Relaxed structures: CuZnBi

Films of CuZnBi with (110) faces were cut to different thicknesses. Each has the bulk's composition, and bare surfaces. The in-plane lattice was held at the bulk's, and all atoms relaxed.

The (110) surface of CuZnBi (F-43m), 4.4 Å film, relaxed in r2SCAN:
6
Lattice="6.2257 0 0 0 4.4022 0 0 0 15.1873" pbc="T T F"
Bi 2.045 0 5.937
Cu 3.299 2.201 7.203
Zn 0.881 2.201 7.295
Zn 3.994 0 7.892
Cu 0.187 0 7.985
Bi 5.158 2.201 9.25

The (110) surface of CuZnBi (F-43m), 4.4 Å film, relaxed in PBEsol:
6
Lattice="6.1867 0 0 0 4.3747 0 0 0 15.1873" pbc="T T F"
Bi 2.03 0 5.933
Cu 3.284 2.187 7.199
Zn 0.873 2.187 7.301
Zn 3.966 0 7.887
Cu 0.191 0 7.989
Bi 5.123 2.187 9.254

The (110) surface of CuZnBi (F-43m), 6.6 Å film, relaxed in r2SCAN:
9
Lattice="6.2257 0 0 0 4.4022 0 0 0 17.3747" pbc="T T F"
Bi 1.574 0 6.174
Cu 3.069 2.201 6.748
Zn 4.292 0 6.917
Cu 0.438 0 8.687
Zn 1.612 2.201 8.687
Bi 4.984 2.201 8.687
Zn 4.292 0 10.458
Cu 3.069 2.201 10.626
Bi 1.574 0 11.201

The (110) surface of CuZnBi (F-43m), 6.6 Å film, relaxed in PBEsol:
9
Lattice="6.1867 0 0 0 4.3747 0 0 0 17.3747" pbc="T T F"
Bi 1.533 0 6.205
Cu 3.055 2.187 6.738
Zn 4.317 0 6.88
Cu 0.402 0 8.687
Zn 1.611 2.187 8.687
Bi 4.925 2.187 8.687
Zn 4.317 0 10.495
Cu 3.055 2.187 10.636
Bi 1.533 0 11.169

The (110) surface of CuZnBi (F-43m), 8.7 Å film, relaxed in r2SCAN:
12
Lattice="6.2257 0 0 0 4.4022 0 0 0 19.562" pbc="T T F"
Bi 1.947 0 5.728
Cu 3.273 2.201 6.903
Zn 0.873 2.201 7.199
Zn 4.16 0 7.41
Cu 0.306 0 8.072
Bi 5.006 2.201 9.033
Bi 1.893 0 10.529
Cu 3.419 2.201 11.489
Zn 1.047 2.201 12.151
Zn 3.986 0 12.363
Cu 0.16 0 12.659
Bi 5.06 2.201 13.834

The (110) surface of CuZnBi (F-43m), 8.7 Å film, relaxed in PBEsol:
12
Lattice="6.1867 0 0 0 4.3747 0 0 0 19.562" pbc="T T F"
Bi 1.941 0 5.772
Cu 3.251 2.187 6.961
Zn 0.845 2.187 7.22
Zn 4.135 0 7.465
Cu 0.315 0 8.113
Bi 4.98 2.187 9.096
Bi 1.886 0 10.466
Cu 3.408 2.187 11.449
Zn 1.042 2.187 12.097
Zn 3.939 0 12.342
Cu 0.158 0 12.601
Bi 5.034 2.187 13.79

The (110) surface of CuZnBi (F-43m), 10.9 Å film, relaxed in r2SCAN:
15
Lattice="6.2257 0 0 0 4.4022 0 0 0 21.7493" pbc="T T F"
Bi 1.594 0 6.085
Cu 3.039 2.201 6.707
Zn 4.277 0 6.957
Cu 0.247 0 8.445
Zn 1.583 2.201 8.665
Bi 4.857 2.201 8.726
Bi 1.539 0 10.875
Zn 4.592 0 10.875
Cu 3.14 2.201 10.875
Bi 4.857 2.201 13.024
Zn 1.583 2.201 13.085
Cu 0.247 0 13.304
Zn 4.277 0 14.793
Cu 3.039 2.201 15.042
Bi 1.594 0 15.664

The (110) surface of CuZnBi (F-43m), 10.9 Å film, relaxed in PBEsol:
15
Lattice="6.1867 0 0 0 4.3747 0 0 0 21.7493" pbc="T T F"
Bi 1.542 0 6.177
Cu 3.027 2.187 6.707
Zn 4.321 0 6.893
Cu 0.2 0 8.518
Zn 1.574 2.187 8.675
Bi 4.793 2.187 8.754
Bi 1.545 0 10.875
Zn 4.64 0 10.875
Cu 3.112 2.187 10.875
Bi 4.793 2.187 12.995
Zn 1.574 2.187 13.074
Cu 0.2 0 13.232
Zn 4.321 0 14.856
Cu 3.027 2.187 15.043
Bi 1.542 0 15.572
